Crystal record: CoZnSe2 (Cm)

This crystal was derived from CoZnO2 (P3m1; itself made from ZnO by substitution) by replacing O by Se.

How was it computed?
VASP relaxed the cell in PBEsol, with PBE PAW potentials (Co, Zn, Se), a 520 eV cutoff, Gaussian smearing of 0.1 eV. That geometry also served for LDA (Quantum ESPRESSO).

Computing times, on virtual CPUs of a shared server
Method | k-points | One run
PBEsol (VASP) | 8×7×8 | not given
LDA (Quantum ESPRESSO) | 8×7×8 | 8.9 min on 8 CPUs
One run is the wall time to compute the 8-atom cell from scratch, at fixed geometry with those k-points, plus any analysis of its bands, orbitals and charges, which differs between methods.

The relaxed crystal lies within 0.1 Å of the higher symmetry P3m1. In a test of crystals so near a higher symmetry, about one in twenty had stopped over 1 meV per atom short of its minimum. The density of states is a broadened average over interpolated bands, and can be 20% or more from the value at the Fermi level itself. Bulk CoZnSe2 was computed with one antiparallel order, which can lower its symmetry. At its relaxed geometry under PBEsol, the parallel order ends about 55 meV per magnetic atom higher, and no other order was tried.

Where are the atoms?
The crystal is monoclinic (Cm). Its 8-atom cell in POSCAR format:
CoZnSe2
1.0
3.8706 0 0
0 6.619 0.0245
1.9353 3.3327 6.4774
Se Co Zn
4 2 2
Direct
0.5563 0.5603 0.8874
0.3182 0.9804 0.3636
0.0563 0.0603 0.8874
0.8182 0.4804 0.3636
0.4996 0.1701 0.0008
0.9996 0.6701 0.0008
0.7456 0.7422 0.5088
0.2456 0.2422 0.5088

What does the calculation predict?
Property | PBEsol | LDA
Formation energy (eV/atom) | −0.266 | n/a
Volume per atom (Å³) | 20.70 | n/a
Density of states within 0.4 eV of E_F (states/eV per atom) | 0.62 | 0.81

It has no band gap in PBEsol, and the states at the Fermi level are mainly Co d. In Quantum ESPRESSO, PBEsol gives a density of states within 0.4 eV of E_F of 0.67 states/eV per atom. Local-orbital PBE in the program SIESTA disagrees on the volume per atom, giving 23.00 Å³.